Relaxed structures: YSc2In2N5

In YSc2In2N5, every In atom was replaced by Al or Ga. Each began in the structure of YSc2In2N5, and the atoms and the lattice relaxed within its symmetry.

YSc2In2N5 (I4mm), relaxed in LDA (VASP):
{"group": "I4mm", "cell": {"a": 3.251, "c": 23.001}, "sites": [["In", "2a", 0, 0, 0.1995], ["In", "2a", 0, 0, 0.3964], ["N", "2a", 0, 0, 0.1019], ["N", "2a", 0, 0, 0.2989], ["N", "2a", 0, 0, 0.5065], ["N", "2a", 0, 0, 0.7011], ["N", "2a", 0, 0, 0.8961], ["Sc", "2a", 0, 0, 0.6026], ["Sc", "2a", 0, 0, 0.797], ["Y", "2a", 0, 0, 0]]}

YSc2In2N5 (I4mm), relaxed in vdW-DF-C09 (SIESTA):
{"group": "I4mm", "cell": {"a": 3.296, "c": 23.261}, "sites": [["In", "2a", 0, 0, 0.1994], ["In", "2a", 0, 0, 0.3969], ["N", "2a", 0, 0, 0.1014], ["N", "2a", 0, 0, 0.2989], ["N", "2a", 0, 0, 0.5065], ["N", "2a", 0, 0, 0.7009], ["N", "2a", 0, 0, 0.896], ["Sc", "2a", 0, 0, 0.6026], ["Sc", "2a", 0, 0, 0.7973], ["Y", "2a", 0, 0, 0.0002]]}

YSc2Al2N5 (I4mm), unstable to distortion according to a learned potential, relaxed in LDA (VASP):
{"group": "I4mm", "cell": {"a": 3.111, "c": 22.314}, "sites": [["Al", "2a", 0, 0, 0.1997], ["Al", "2a", 0, 0, 0.3866], ["N", "2a", 0, 0, 0.1123], ["N", "2a", 0, 0, 0.2989], ["N", "2a", 0, 0, 0.5083], ["N", "2a", 0, 0, 0.703], ["N", "2a", 0, 0, 0.8936], ["Sc", "2a", 0, 0, 0.606], ["Sc", "2a", 0, 0, 0.7948], ["Y", "2a", 0, 0, 0.997]]}

YSc2Al2N5 (I4mm), unstable to distortion according to a learned potential, relaxed in vdW-DF-C09 (SIESTA):
{"group": "I4mm", "cell": {"a": 3.162, "c": 22.227}, "sites": [["Al", "2a", 0, 0, 0.2008], ["Al", "2a", 0, 0, 0.3896], ["N", "2a", 0, 0, 0.1107], ["N", "2a", 0, 0, 0.2986], ["N", "2a", 0, 0, 0.5044], ["N", "2a", 0, 0, 0.7025], ["N", "2a", 0, 0, 0.8939], ["Sc", "2a", 0, 0, 0.6059], ["Sc", "2a", 0, 0, 0.7959], ["Y", "2a", 0, 0, 0.9976]]}

YSc2Ga2N5 (I4mm), unstable to distortion according to a learned potential, relaxed in LDA (VASP):
{"group": "I4mm", "cell": {"a": 3.137, "c": 22.708}, "sites": [["Ga", "2a", 0, 0, 0.1977], ["Ga", "2a", 0, 0, 0.3874], ["N", "2a", 0, 0, 0.1099], ["N", "2a", 0, 0, 0.2998], ["N", "2a", 0, 0, 0.511], ["N", "2a", 0, 0, 0.7029], ["N", "2a", 0, 0, 0.8946], ["Sc", "2a", 0, 0, 0.6052], ["Sc", "2a", 0, 0, 0.7948], ["Y", "2a", 0, 0, 0.9968]]}

YSc2Ga2N5 (I4mm), unstable to distortion according to a learned potential, relaxed in vdW-DF-C09 (SIESTA):
{"group": "I4mm", "cell": {"a": 3.185, "c": 22.814}, "sites": [["Ga", "2a", 0, 0, 0.1981], ["Ga", "2a", 0, 0, 0.389], ["N", "2a", 0, 0, 0.1087], ["N", "2a", 0, 0, 0.2995], ["N", "2a", 0, 0, 0.5098], ["N", "2a", 0, 0, 0.7026], ["N", "2a", 0, 0, 0.8947], ["Sc", "2a", 0, 0, 0.6051], ["Sc", "2a", 0, 0, 0.7953], ["Y", "2a", 0, 0, 0.9972]]}

YSc2Ga2N5 (I4mm), held on the lattice of YSc2In2N5, relaxed in PBEsol (Quantum ESPRESSO):
{"group": "I4mm", "cell": {"a": 3.277, "c": 23.164}, "sites": [["Ga", "2a", 0, 0, 0.1978], ["Ga", "2a", 0, 0, 0.3854], ["N", "2a", 0, 0, 0.1111], ["N", "2a", 0, 0, 0.2986], ["N", "2a", 0, 0, 0.5117], ["N", "2a", 0, 0, 0.7031], ["N", "2a", 0, 0, 0.8939], ["Sc", "2a", 0, 0, 0.6063], ["Sc", "2a", 0, 0, 0.7941], ["Y", "2a", 0, 0, 0.9979]]}

YSc2Ga2N5 (I4mm), held on the lattice of YSc2In2N5, relaxed in LDA (VASP):
{"group": "I4mm", "cell": {"a": 3.251, "c": 23.002}, "sites": [["Ga", "2a", 0, 0, 0.198], ["Ga", "2a", 0, 0, 0.3855], ["N", "2a", 0, 0, 0.111], ["N", "2a", 0, 0, 0.2987], ["N", "2a", 0, 0, 0.5116], ["N", "2a", 0, 0, 0.703], ["N", "2a", 0, 0, 0.8939], ["Sc", "2a", 0, 0, 0.6062], ["Sc", "2a", 0, 0, 0.7942], ["Y", "2a", 0, 0, 0.9978]]}

YSc2Ga2N5 (I4mm), held on the lattice of YSc2In2N5, relaxed in vdW-DF-C09 (SIESTA):
{"group": "I4mm", "cell": {"a": 3.296, "c": 23.261}, "sites": [["Ga", "2a", 0, 0, 0.1977], ["Ga", "2a", 0, 0, 0.3869], ["N", "2a", 0, 0, 0.1098], ["N", "2a", 0, 0, 0.2988], ["N", "2a", 0, 0, 0.5112], ["N", "2a", 0, 0, 0.7028], ["N", "2a", 0, 0, 0.8943], ["Sc", "2a", 0, 0, 0.6059], ["Sc", "2a", 0, 0, 0.7945], ["Y", "2a", 0, 0, 0.998]]}
